Relaxed structures: InGaPAs

In InGaPAs, every P atom was replaced by N or Sb. Each began in the structure of InGaPAs, and the atoms and the lattice relaxed within its symmetry.

InGaPAs (R3m), relaxed in PBE:
{"group": "R3m", "cell": {"a": 4.14, "c": 20.281}, "sites": [["As", "3a", 0, 0, 0.1296], ["Ga", "3a", 0, 0, 0.5025], ["In", "3a", 0, 0, 0.9979], ["P", "3a", 0, 0, 0.62]]}

InGaSbAs (R3m), relaxed in PBE:
{"group": "R3m", "cell": {"a": 4.384, "c": 21.675}, "sites": [["As", "3a", 0, 0, 0.1292], ["Ga", "3a", 0, 0, 0.4953], ["In", "3a", 0, 0, 0.0061], ["Sb", "3a", 0, 0, 0.6194]]}
